SnB2O3F2 (P31m)

The starting structure is a calculated one from the Open Quantum Materials Database.

Method
Our DFT code relaxed the cell in r2SCAN+rVV10, with our DFT code's soft PAW datasets, plane waves to 500 eV, Gaussian smearing of 0.02 eV. That geometry also served for the hybrid HSE06 (VASP). A copy was also relaxed with rVV10 (our DFT code).

Computing times, on virtual CPUs of a shared Intel Xeon server
Method | k-points | One run
r2SCAN+rVV10 (our DFT code) | 6×6×5 | 34 s on 1 CPU
r2SCAN+rVV10 (VASP) | 6×6×5 | not given
rVV10 (our DFT code) | 6×6×5 | 24 s on 1 CPU
SCAN+rVV10 (VASP) | 6×6×5 | not given
r2SCAN (our DFT code) | 6×6×5 | 21 s on 1 CPU
RS-DDH+SOC (our DFT code) | 4×4×3 | 2.4 min on 2 CPUs
HSE06 (VASP) | 4×4×4 | not given
RPA@r2SCAN (VASP) | n/a | not given
HSE06+BSE (VASP) | 6×6×5 | not given
One run is the wall time to compute the 8-atom cell from scratch, at fixed geometry with those k-points, plus any analysis of its bands, orbitals and charges, which differs between methods. One run of RS-DDH+SOC (our DFT code) leaves out the run for its permittivity. Semilocal runs correct the energies, forces and stresses of HSE06 (VASP) for a coarse k-mesh, and a single run's time leaves them out. The time of a method with +BSE in its name includes its semilocal bands and screening, but not the run whose gap it borrows. The RPA's time for a cell covers about twenty starts of its program, on the primitive cell and several k-meshes, which count as one run.

The HSE06 k-mesh is coarse, which can put its gap about 0.05 eV off.

Structure
The crystal is trigonal (P31m). Its primitive cell in POSCAR format:
SnB2O3F2
1.0
4.4967 0 0
-2.2483 3.8942 0
0 0 4.6701
B O F Sn
2 3 2 1
Direct
0.3333 0.6667 0.4279
0.6667 0.3333 0.4279
0.3924 0 0.3234
0 0.3924 0.3234
0.6076 0.6076 0.3234
0.3333 0.6667 0.7323
0.6667 0.3333 0.7323
0 0 0.0175

Stability
At 0 K, r2SCAN+rVV10 finds no imaginary vibration at the zone centre. The RPA's numerical error is about 5 meV per atom in a crystal with a clear gap and 15 in one without, or at times three times that, so it doesn't resolve smaller differences. In RPA@r2SCAN (VASP), at the r2SCAN+rVV10 geometry, this crystal's formation energy from the elements is −2.514 eV/atom.

Properties
Property | r2SCAN+rVV10 | HSE06 | rVV10
Band gap (eV) | 4.99 | 5.81 | 4.46
Formation energy (eV/atom) | −2.568 | n/a | −2.482
Volume per atom (Å³) | 10.22 | n/a | 10.61
Bulk modulus (GPa) | n/a | n/a | 71
Harmonic-mean electron mass (m_e) | 1.102 | 1.069 | 1.081
Harmonic-mean hole mass (m_e) | 1.53 | 1.49 | 1.53

In r2SCAN+rVV10 the gap is indirect; the valence edge is mainly Sn s and O p; the conduction edge is mainly Sn p. Excitons were added by the Bethe-Salpeter equation (HSE06+BSE, in VASP), on r2SCAN bands moved rigidly to the gap of HSE06. In tests, such excitons' binding energies lay 10 to 90% above those of published calculations. The ions are held still. In a polar crystal their screening weakens the real binding, at times severalfold if it is well under 1 eV. The equation's k-mesh and limited bands can put its refractive index 5% off, or 10% near the absorption edge. HSE06's gap is often 1 to 3 eV too narrow in a wide-gap crystal, and about 1 eV in a thin film, which puts the excitons too low by as much, and an index up to 15% too high. In HSE06+BSE, the lowest direct exciton's binding energy is 0.86 eV, the lowest bright exciton's energy is 5.15 eV and the mean refractive index at 589 nm is 1.95. The binding energy counts from the smallest direct gap, and that exciton is bright.

Experiment
The measured lattice constant a is 4.5072 Å (Jantz et al., 2018), while r2SCAN+rVV10 gives 4.497 Å. The measured lattice constant c is 4.7624 Å (Jantz et al., 2018), while r2SCAN+rVV10 gives 4.670 Å. The measured band gap is 5.1 eV (Jantz et al., 2018), while HSE06 gives 5.81 eV.